Relaxed structures: In3Sn

Biaxial strain was applied to In3Sn in the (010) plane. Positive strain is tensile. Indices refer to the conventional cell of the ordered crystal (Cmmm). On the tetragonal axes of the simpler crystal in which In and Sn aren't told apart, (010) is of the type {001}. The atoms and the rest of the lattice relaxed, so that the only stress is the imposed one.

In3Sn (Cmmm), -1.5% biaxial strain in the (010) plane, relaxed in PBE:
{"group": "Cmmm", "cell": {"a": 7.106, "b": 9.211, "c": 3.328}, "sites": [["In", "2a", 0, 0, 0], ["In", "4f", 0.25, 0.25, 0.5], ["Sn", "2b", 0, 0.5, 0]]}

In3Sn (Cmmm), -0.75% biaxial strain in the (010) plane, relaxed in PBE:
{"group": "Cmmm", "cell": {"a": 7.16, "b": 9.127, "c": 3.354}, "sites": [["In", "2a", 0, 0, 0], ["In", "4f", 0.25, 0.25, 0.5], ["Sn", "2b", 0, 0.5, 0]]}

In3Sn (Cmmm), +0.75% biaxial strain in the (010) plane, relaxed in PBE:
{"group": "Cmmm", "cell": {"a": 7.268, "b": 9.007, "c": 3.404}, "sites": [["In", "2a", 0, 0, 0], ["In", "4f", 0.25, 0.25, 0.5], ["Sn", "2b", 0, 0.5, 0]]}

In3Sn (Cmmm), +1.5% biaxial strain in the (010) plane, relaxed in PBE:
{"group": "Cmmm", "cell": {"a": 7.322, "b": 8.939, "c": 3.43}, "sites": [["In", "2a", 0, 0, 0], ["In", "4f", 0.25, 0.25, 0.5], ["Sn", "2b", 0, 0.5, 0]]}

In3Sn (Cmmm), +1.5% biaxial strain in the (010) plane, other dimensions held, relaxed in PBE:
{"group": "Cmmm", "cell": {"a": 7.322, "b": 9.069, "c": 3.43}, "sites": [["In", "2a", 0, 0, 0], ["In", "4f", 0.25, 0.25, 0.5], ["Sn", "2b", 0, 0.5, 0]]}
